Relaxed structures: MgGe2SnO5

In MgGe2SnO5, every Mg atom was replaced by Cu, Zn or Cd. Each began in the structure of MgGe2SnO5, and the atoms and the lattice relaxed within its symmetry.

CdGe2SnO5 (P3m1), unstable to distortion according to a learned potential, relaxed in rev-vdW-DF2 (VASP):
{"group": "P3m1", "cell": {"a": 3.323, "c": 13.931}, "sites": [["Cd", "1a", 0, 0, 0.6284], ["Ge", "1b", "1/3", "2/3", 0.858], ["Ge", "1c", "2/3", "1/3", 0.0953], ["O", "1a", 0, 0, 0.031], ["O", "1b", "1/3", "2/3", 0.2688], ["O", "1b", "1/3", "2/3", 0.5718], ["O", "1c", "2/3", "1/3", 0.4083], ["O", "1c", "2/3", "1/3", 0.7935], ["Sn", "1a", 0, 0, 0.345]]}

CdGe2SnO5 (P3m1), held on the lattice of MgGe2SnO5, relaxed in rev-vdW-DF2 (VASP):
{"group": "P3m1", "cell": {"a": 3.22, "c": 14.988}, "sites": [["Cd", "1a", 0, 0, 0.6288], ["Ge", "1b", "1/3", "2/3", 0.8567], ["Ge", "1c", "2/3", "1/3", 0.0949], ["O", "1a", 0, 0, 0.0316], ["O", "1b", "1/3", "2/3", 0.2732], ["O", "1b", "1/3", "2/3", 0.5675], ["O", "1c", "2/3", "1/3", 0.409], ["O", "1c", "2/3", "1/3", 0.7928], ["Sn", "1a", 0, 0, 0.3455]]}
